Relaxed structures: MnAuCuAl

Films of MnAuCuAl with (110) faces were cut to different thicknesses. Each has the bulk's composition, and bare surfaces. The in-plane lattice was held at the bulk's, and all atoms relaxed.

The (110) surface of MnAuCuAl (F-43m), 4.3 Å film, spin-polarized, relaxed in PBEsol (VASP):
8
Lattice="6.0916 0 0 0 4.3074 0 0 0 15.1537" pbc="T T F"
Mn 3.092 2.154 6.414
Au 1.468 0 6.471
Cu 4.619 0 6.595
Al 6.05 2.154 6.557
Al 3.004 0 8.597
Cu 1.573 2.154 8.559
Mn 0.046 0 8.74
Au 4.514 2.154 8.682

The (110) surface of MnAuCuAl (F-43m), 6.5 Å film, spin-polarized, relaxed in PBEsol (VASP):
12
Lattice="6.0916 0 0 0 4.3074 0 0 0 17.3074" pbc="T T F"
Mn 3.081 2.154 6.389
Au 1.534 0 6.507
Al 0.004 2.154 6.537
Cu 4.564 0 6.575
Al 3.005 0 8.654
Mn 6.086 0 8.654
Cu 1.55 2.154 8.654
Au 4.497 2.154 8.654
Cu 4.564 0 10.732
Au 1.534 0 10.8
Al 0.004 2.154 10.77
Mn 3.081 2.154 10.919

The (110) surface of MnAuCuAl (F-43m), 8.6 Å film, spin-polarized, relaxed in PBEsol (VASP):
16
Lattice="6.0916 0 0 0 4.3074 0 0 0 19.4611" pbc="T T F"
Mn 3.077 2.154 6.369
Au 1.509 0 6.524
Al 0.02 2.154 6.481
Cu 4.592 0 6.596
Cu 1.522 2.154 8.628
Au 4.543 2.154 8.621
Al 3.017 0 8.659
Mn 6.086 0 8.689
Au 1.498 0 10.84
Cu 4.568 0 10.833
Mn 3.04 2.154 10.772
Al 6.063 2.154 10.803
Cu 1.546 2.154 12.865
Au 4.554 2.154 12.937
Al 3.066 0 12.98
Mn 0.031 0 13.092
